Relaxed structures: SrMg2O3

Films of SrMg2O3 with (100) faces were cut to different thicknesses. Each has the bulk's composition, and bare surfaces. Indices refer to the conventional cell of the ordered crystal (Immm). The in-plane lattice was held at the bulk's, and all atoms relaxed.

The (100) surface of SrMg2O3 (Immm), 5.0 Å film, relaxed in HSE06:
18
Lattice="10.5434 0 0 0 4.1363 0 0 0 16.3341" pbc="T T F"
O 2.516 0 6.351
O 8.028 0 6.351
Mg 1.896 2.068 6.46
Mg 8.647 2.068 6.46
Sr 5.272 2.068 6.639
O 0 2.068 6.726
Sr 0 0 8.167
Mg 3.28 0 8.167
O 5.272 0 8.167
Mg 7.263 0 8.167
O 3.246 2.068 8.167
O 7.297 2.068 8.167
O 0 2.068 9.608
Sr 5.272 2.068 9.695
Mg 1.896 2.068 9.874
Mg 8.647 2.068 9.874
O 2.516 0 9.983
O 8.028 0 9.983

The (100) surface of SrMg2O3 (Immm), 5.0 Å film, relaxed in PBEsol:
18
Lattice="10.5667 0 0 0 4.1378 0 0 0 16.3341" pbc="T T F"
O 2.497 0 6.358
O 8.07 0 6.358
Mg 1.898 2.069 6.458
Mg 8.668 2.069 6.458
Sr 5.283 2.069 6.649
O 0 2.069 6.737
Sr 0 0 8.167
Mg 3.287 0 8.167
O 5.283 0 8.167
Mg 7.28 0 8.167
O 3.283 2.069 8.167
O 7.284 2.069 8.167
O 0 2.069 9.597
Sr 5.283 2.069 9.685
Mg 1.898 2.069 9.877
Mg 8.668 2.069 9.877
O 2.497 0 9.976
O 8.07 0 9.976

The (100) surface of SrMg2O3 (Immm), 5.0 Å film, relaxed in r2SCAN:
18
Lattice="10.5499 0 0 0 4.1393 0 0 0 16.3341" pbc="T T F"
O 2.516 0 6.35
O 8.033 0 6.35
Mg 1.899 2.07 6.455
Mg 8.651 2.07 6.455
Sr 5.275 2.07 6.63
O 0 2.07 6.724
Sr 0 0 8.167
Mg 3.283 0 8.167
O 5.275 0 8.167
Mg 7.267 0 8.167
O 3.239 2.07 8.167
O 7.311 2.07 8.167
O 0 2.07 9.61
Sr 5.275 2.07 9.705
Mg 1.899 2.07 9.879
Mg 8.651 2.07 9.879
O 2.516 0 9.984
O 8.033 0 9.984

The (100) surface of SrMg2O3 (Immm), 5.0 Å film, relaxed in r2SCAN+D3(BJ)-ATM:
18
Lattice="10.5208 0 0 0 4.1283 0 0 0 16.3341" pbc="T T F"
O 2.519 0 6.345
O 8.001 0 6.345
Mg 1.897 2.064 6.453
Mg 8.624 2.064 6.453
Sr 5.26 2.064 6.628
O 0 2.064 6.724
Sr 0 0 8.167
Mg 3.274 0 8.167
O 5.26 0 8.167
Mg 7.247 0 8.167
O 3.224 2.064 8.167
O 7.297 2.064 8.167
O 0 2.064 9.61
Sr 5.26 2.064 9.707
Mg 1.897 2.064 9.881
Mg 8.624 2.064 9.881
O 2.519 0 9.989
O 8.001 0 9.989

The (100) surface of SrMg2O3 (Immm), 6.7 Å film, relaxed in HSE06:
24
Lattice="10.5434 0 0 0 4.1363 0 0 0 18.0012" pbc="T T F"
O 2.296 0 6.413
O 8.247 0 6.413
Mg 1.905 2.068 6.491
Mg 8.638 2.068 6.491
O 0 2.068 6.784
Sr 5.272 2.068 6.804
Sr 0 0 7.859
O 5.272 0 7.953
Mg 3.267 0 8.141
Mg 7.277 0 8.141
O 3.168 2.068 8.162
O 7.376 2.068 8.162
O 2.104 0 9.839
O 8.439 0 9.839
Mg 2.005 2.068 9.86
Mg 8.539 2.068 9.86
O 0 2.068 10.049
Sr 5.272 2.068 10.142
Sr 0 0 11.197
O 5.272 0 11.217
Mg 3.366 0 11.511
Mg 7.177 0 11.511
O 2.976 2.068 11.588
O 7.568 2.068 11.588

The (100) surface of SrMg2O3 (Immm), 6.7 Å film, relaxed in PBEsol:
24
Lattice="10.5667 0 0 0 4.1378 0 0 0 18.0012" pbc="T T F"
O 2.278 0 6.429
O 8.289 0 6.429
Mg 1.908 2.069 6.498
Mg 8.659 2.069 6.498
O 0 2.069 6.811
Sr 5.283 2.069 6.809
Sr 0 0 7.874
O 5.283 0 7.945
Mg 3.278 0 8.147
Mg 7.289 0 8.147
O 3.197 2.069 8.166
O 7.37 2.069 8.166
O 2.087 0 9.835
O 8.48 0 9.835
Mg 2.005 2.069 9.855
Mg 8.561 2.069 9.855
O 0 2.069 10.056
Sr 5.283 2.069 10.127
Sr 0 0 11.192
O 5.283 0 11.19
Mg 3.375 0 11.504
Mg 7.191 0 11.504
O 3.006 2.069 11.572
O 7.561 2.069 11.572

The (100) surface of SrMg2O3 (Immm), 6.7 Å film, relaxed in r2SCAN:
24
Lattice="10.5499 0 0 0 4.1393 0 0 0 18.0012" pbc="T T F"
O 2.304 0 6.412
O 8.246 0 6.412
Mg 1.906 2.07 6.487
Mg 8.644 2.07 6.487
O 0 2.07 6.794
Sr 5.275 2.07 6.781
Sr 0 0 7.891
O 5.275 0 7.962
Mg 3.271 0 8.143
Mg 7.279 0 8.143
O 3.171 2.07 8.164
O 7.379 2.07 8.164
O 2.104 0 9.838
O 8.445 0 9.838
Mg 2.004 2.07 9.858
Mg 8.546 2.07 9.858
O 0 2.07 10.039
Sr 5.275 2.07 10.11
Sr 0 0 11.221
O 5.275 0 11.207
Mg 3.369 0 11.514
Mg 7.181 0 11.514
O 2.971 2.07 11.589
O 7.579 2.07 11.589

The (100) surface of SrMg2O3 (Immm), 6.7 Å film, relaxed in r2SCAN+D3(BJ)-ATM:
24
Lattice="10.5208 0 0 0 4.1283 0 0 0 18.0012" pbc="T T F"
O 2.306 0 6.41
O 8.215 0 6.41
Mg 1.902 2.064 6.49
Mg 8.619 2.064 6.49
O 0 2.064 6.804
Sr 5.26 2.064 6.775
Sr 0 0 7.907
O 5.26 0 7.966
Mg 3.263 0 8.145
Mg 7.258 0 8.145
O 3.163 2.064 8.167
O 7.357 2.064 8.167
O 2.097 0 9.834
O 8.424 0 9.834
Mg 1.997 2.064 9.856
Mg 8.524 2.064 9.856
O 0 2.064 10.035
Sr 5.26 2.064 10.094
Sr 0 0 11.226
O 5.26 0 11.197
Mg 3.358 0 11.511
Mg 7.162 0 11.511
O 2.955 2.064 11.591
O 7.566 2.064 11.591

The (100) surface of SrMg2O3 (Immm), 8.3 Å film, relaxed in HSE06:
30
Lattice="10.5434 0 0 0 4.1363 0 0 0 19.6683" pbc="T T F"
O 2.413 0 6.341
O 8.131 0 6.341
Mg 1.887 2.068 6.454
Mg 8.657 2.068 6.454
Sr 5.272 2.068 6.705
O 0 2.068 6.8
Sr 0 0 8.081
Mg 3.257 0 8.111
O 5.272 0 8.078
Mg 7.286 0 8.111
O 3.21 2.068 8.137
O 7.334 2.068 8.137
O 2.195 0 9.834
O 8.348 0 9.834
O 0 2.068 9.834
Mg 1.979 2.068 9.834
Sr 5.272 2.068 9.834
Mg 8.565 2.068 9.834
O 3.21 2.068 11.531
O 7.334 2.068 11.531
Sr 0 0 11.588
Mg 3.257 0 11.557
O 5.272 0 11.591
Mg 7.286 0 11.557
O 0 2.068 12.868
Sr 5.272 2.068 12.964
Mg 1.887 2.068 13.214
Mg 8.657 2.068 13.214
O 2.413 0 13.327
O 8.131 0 13.327

The (100) surface of SrMg2O3 (Immm), 8.3 Å film, relaxed in PBEsol:
30
Lattice="10.5667 0 0 0 4.1378 0 0 0 19.6683" pbc="T T F"
O 2.392 0 6.358
O 8.174 0 6.358
Mg 1.889 2.069 6.461
Mg 8.678 2.069 6.461
Sr 5.283 2.069 6.723
O 0 2.069 6.824
Sr 0 0 8.088
Mg 3.266 0 8.119
O 5.283 0 8.084
Mg 7.301 0 8.119
O 3.238 2.069 8.145
O 7.328 2.069 8.145
O 2.182 0 9.834
O 8.385 0 9.834
O 0 2.069 9.834
Mg 1.978 2.069 9.834
Sr 5.283 2.069 9.834
Mg 8.588 2.069 9.834
Mg 3.266 0 11.549
Mg 7.301 0 11.549
O 3.238 2.069 11.524
O 7.328 2.069 11.524
Sr 0 0 11.58
O 5.283 0 11.584
O 0 2.069 12.844
Sr 5.283 2.069 12.946
Mg 1.889 2.069 13.207
Mg 8.678 2.069 13.207
O 2.392 0 13.31
O 8.174 0 13.31

The (100) surface of SrMg2O3 (Immm), 8.3 Å film, relaxed in r2SCAN:
30
Lattice="10.5499 0 0 0 4.1393 0 0 0 19.6683" pbc="T T F"
O 2.418 0 6.34
O 8.132 0 6.34
Mg 1.89 2.07 6.448
Mg 8.66 2.07 6.448
Sr 5.275 2.07 6.691
O 0 2.07 6.795
Sr 0 0 8.085
Mg 3.26 0 8.114
O 5.275 0 8.086
Mg 7.289 0 8.114
O 3.206 2.07 8.137
O 7.344 2.07 8.137
O 2.191 0 9.834
O 8.359 0 9.834
O 0 2.07 9.834
Mg 1.98 2.07 9.834
Sr 5.275 2.07 9.834
Mg 8.57 2.07 9.834
O 3.206 2.07 11.531
O 7.344 2.07 11.531
Sr 0 0 11.583
Mg 3.26 0 11.555
O 5.275 0 11.582
Mg 7.289 0 11.555
O 0 2.07 12.873
Sr 5.275 2.07 12.977
Mg 1.89 2.07 13.22
Mg 8.66 2.07 13.22
O 2.418 0 13.328
O 8.132 0 13.328

The (100) surface of SrMg2O3 (Immm), 8.3 Å film, relaxed in r2SCAN+D3(BJ)-ATM:
30
Lattice="10.5208 0 0 0 4.1283 0 0 0 19.6683" pbc="T T F"
O 2.424 0 6.34
O 8.097 0 6.34
Mg 1.888 2.064 6.452
Mg 8.632 2.064 6.452
Sr 5.26 2.064 6.694
O 0 2.064 6.801
Sr 0 0 8.096
Mg 3.252 0 8.12
O 5.26 0 8.097
Mg 7.269 0 8.12
O 3.195 2.064 8.143
O 7.326 2.064 8.143
O 2.178 0 9.834
O 8.343 0 9.834
O 0 2.064 9.834
Mg 1.974 2.064 9.834
Sr 5.26 2.064 9.834
Mg 8.547 2.064 9.834
Mg 3.252 0 11.549
Mg 7.269 0 11.549
O 3.195 2.064 11.525
O 7.326 2.064 11.525
Sr 0 0 11.572
O 5.26 0 11.571
O 0 2.064 12.867
Sr 5.26 2.064 12.974
Mg 1.888 2.064 13.216
Mg 8.632 2.064 13.216
O 2.424 0 13.328
O 8.097 0 13.328

The (100) surface of SrMg2O3 (Immm), 10.0 Å film, relaxed in HSE06:
36
Lattice="10.5434 0 0 0 4.1363 0 0 0 21.3353" pbc="T T F"
O 2.32 0 6.372
O 8.223 0 6.372
Mg 1.891 2.068 6.467
Mg 8.652 2.068 6.467
Sr 5.272 2.068 6.748
O 0 2.068 6.82
Sr 0 0 7.952
O 5.272 0 7.964
Mg 3.264 0 8.104
Mg 7.279 0 8.104
O 3.186 2.068 8.131
O 7.357 2.068 8.131
O 2.141 0 9.806
O 8.402 0 9.806
Mg 1.998 2.068 9.816
Mg 8.545 2.068 9.816
O 0 2.068 10
Sr 5.272 2.068 10.001
Sr 0 0 11.334
O 5.272 0 11.335
Mg 3.274 0 11.519
Mg 7.27 0 11.519
O 3.13 2.068 11.53
O 7.413 2.068 11.53
O 2.086 0 13.205
O 8.458 0 13.205
Mg 2.008 2.068 13.231
Mg 8.536 2.068 13.231
O 0 2.068 13.372
Sr 5.272 2.068 13.383
O 5.272 0 14.516
Sr 0 0 14.588
Mg 3.381 0 14.869
Mg 7.163 0 14.869
O 2.951 2.068 14.963
O 7.592 2.068 14.963

The (100) surface of SrMg2O3 (Immm), 10.0 Å film, relaxed in PBEsol:
36
Lattice="10.5667 0 0 0 4.1378 0 0 0 21.3353" pbc="T T F"
O 2.296 0 6.397
O 8.271 0 6.397
Mg 1.892 2.069 6.483
Mg 8.675 2.069 6.483
Sr 5.283 2.069 6.761
O 0 2.069 6.863
Sr 0 0 7.977
O 5.283 0 7.96
Mg 3.274 0 8.117
Mg 7.292 0 8.117
O 3.215 2.069 8.143
O 7.351 2.069 8.143
O 2.127 0 9.809
O 8.44 0 9.809
Mg 1.998 2.069 9.821
Mg 8.569 2.069 9.821
O 0 2.069 10.027
Sr 5.283 2.069 9.996
Sr 0 0 11.339
O 5.283 0 11.308
Mg 3.285 0 11.515
Mg 7.281 0 11.515
O 3.157 2.069 11.526
O 7.41 2.069 11.526
O 2.068 0 13.192
O 8.499 0 13.192
Mg 2.009 2.069 13.218
Mg 8.558 2.069 13.218
O 0 2.069 13.375
Sr 5.283 2.069 13.359
O 5.283 0 14.472
Sr 0 0 14.574
Mg 3.391 0 14.852
Mg 7.175 0 14.852
O 2.988 2.069 14.938
O 7.579 2.069 14.938

The (100) surface of SrMg2O3 (Immm), 10.0 Å film, relaxed in r2SCAN:
36
Lattice="10.5499 0 0 0 4.1393 0 0 0 21.3353" pbc="T T F"
O 2.33 0 6.37
O 8.22 0 6.37
Mg 1.892 2.07 6.462
Mg 8.657 2.07 6.462
Sr 5.275 2.07 6.729
O 0 2.07 6.824
Sr 0 0 7.978
O 5.275 0 7.978
Mg 3.267 0 8.107
Mg 7.283 0 8.107
O 3.186 2.07 8.132
O 7.363 2.07 8.132
O 2.141 0 9.806
O 8.408 0 9.806
Mg 1.999 2.07 9.817
Mg 8.551 2.07 9.817
O 0 2.07 9.995
Sr 5.275 2.07 9.981
O 5.275 0 11.341
Sr 0 0 11.354
Mg 3.276 0 11.518
Mg 7.274 0 11.518
O 3.134 2.07 11.529
O 7.416 2.07 11.529
O 2.088 0 13.204
O 8.461 0 13.204
Mg 2.008 2.07 13.228
Mg 8.542 2.07 13.228
O 0 2.07 13.357
Sr 5.275 2.07 13.357
O 5.275 0 14.511
Sr 0 0 14.606
Mg 3.382 0 14.873
Mg 7.167 0 14.873
O 2.945 2.07 14.966
O 7.605 2.07 14.966

The (100) surface of SrMg2O3 (Immm), 10.0 Å film, relaxed in r2SCAN+D3(BJ)-ATM:
36
Lattice="10.5208 0 0 0 4.1283 0 0 0 21.3353" pbc="T T F"
O 2.334 0 6.373
O 8.187 0 6.373
Mg 1.889 2.064 6.471
Mg 8.632 2.064 6.471
Sr 5.26 2.064 6.731
O 0 2.064 6.842
Sr 0 0 8.003
O 5.26 0 7.991
Mg 3.259 0 8.115
Mg 7.262 0 8.115
O 3.178 2.064 8.141
O 7.343 2.064 8.141
O 2.131 0 9.809
O 8.389 0 9.809
Mg 1.992 2.064 9.822
Mg 8.528 2.064 9.822
O 0 2.064 10
Sr 5.26 2.064 9.972
O 5.26 0 11.335
Sr 0 0 11.363
Mg 3.268 0 11.514
Mg 7.253 0 11.514
O 3.129 2.064 11.527
O 7.392 2.064 11.527
O 2.083 0 13.194
O 8.438 0 13.194
Mg 2.001 2.064 13.22
Mg 8.519 2.064 13.22
O 0 2.064 13.345
Sr 5.26 2.064 13.332
O 5.26 0 14.493
Sr 0 0 14.605
Mg 3.372 0 14.864
Mg 7.149 0 14.864
O 2.927 2.064 14.963
O 7.594 2.064 14.963
